Relaxed structures: HfNb2MoN4

A uniaxial stress strained HfNb2MoN4 along [001]. Positive strain is tensile. Indices refer to the conventional cell of the ordered crystal (Cm). The atoms and the rest of the lattice relaxed, so that the only stress is the imposed one.

HfNb2MoN4 (Cm), -1.5% uniaxial strain along [001], relaxed in PBE (VASP):
{"group": "Cm", "cell": {"a": 12.304, "b": 3.002, "c": 5.09, "beta": 114.43}, "sites": [["Hf", "2a", 0.1254, 0.5, 0.9595], ["Mo", "2a", 0.3749, 0.5, 0.5391], ["N", "2a", 0.2539, 0.5, 0.7486], ["N", "2a", 0.2562, 0, 0.2613], ["N", "2a", 0.495, 0.5, 0.9924], ["N", "2a", 0.4953, 0, 0.4956], ["Nb", "2a", 0.1242, 0, 0.4614], ["Nb", "2a", 0.3752, 0, 0.0421]]}

HfNb2MoN4 (Cm), -0.75% uniaxial strain along [001], relaxed in PBE (VASP):
{"group": "Cm", "cell": {"a": 12.303, "b": 2.995, "c": 5.129, "beta": 114.64}, "sites": [["Hf", "2a", 0.1253, 0.5, 0.9587], ["Mo", "2a", 0.3747, 0.5, 0.5393], ["N", "2a", 0.2539, 0.5, 0.7489], ["N", "2a", 0.2559, 0, 0.2608], ["N", "2a", 0.4952, 0.5, 0.9925], ["N", "2a", 0.4953, 0, 0.4957], ["Nb", "2a", 0.1243, 0, 0.4611], ["Nb", "2a", 0.3755, 0, 0.0429]]}

HfNb2MoN4 (Cm), +0.75% uniaxial strain along [001], relaxed in PBE (VASP):
{"group": "Cm", "cell": {"a": 12.299, "b": 2.982, "c": 5.207, "beta": 115.03}, "sites": [["Hf", "2a", 0.125, 0.5, 0.2929], ["Mo", "2a", 0.3741, 0.5, 0.2088], ["N", "2a", 0.2539, 0.5, 0.7581], ["N", "2a", 0.2554, 0, 0.251], ["N", "2a", 0.4953, 0, 0.4948], ["N", "2a", 0.4956, 0.5, 0.9983], ["Nb", "2a", 0.1246, 0, 0.7885], ["Nb", "2a", 0.376, 0, 0.7076]]}

HfNb2MoN4 (Cm), +1.5% uniaxial strain along [001], relaxed in PBE (VASP):
{"group": "Cm", "cell": {"a": 12.298, "b": 2.977, "c": 5.246, "beta": 115.23}, "sites": [["Hf", "2a", 0.1249, 0.5, 0.2933], ["Mo", "2a", 0.3738, 0.5, 0.2084], ["N", "2a", 0.2539, 0.5, 0.7578], ["N", "2a", 0.2552, 0, 0.251], ["N", "2a", 0.4953, 0, 0.4947], ["N", "2a", 0.4958, 0.5, 0.9985], ["Nb", "2a", 0.1247, 0, 0.7889], ["Nb", "2a", 0.3763, 0, 0.7075]]}

HfNb2MoN4 (Cm), +1.5% uniaxial strain along [001], other dimensions held, relaxed in PBE (VASP):
{"group": "Cm", "cell": {"a": 12.334, "b": 2.989, "c": 5.246, "beta": 115.17}, "sites": [["Hf", "2a", 0.1249, 0.5, 0.293], ["Mo", "2a", 0.3739, 0.5, 0.2087], ["N", "2a", 0.2539, 0.5, 0.7579], ["N", "2a", 0.2553, 0, 0.2512], ["N", "2a", 0.4953, 0, 0.4947], ["N", "2a", 0.4957, 0.5, 0.9984], ["Nb", "2a", 0.1247, 0, 0.7886], ["Nb", "2a", 0.3763, 0, 0.7076]]}
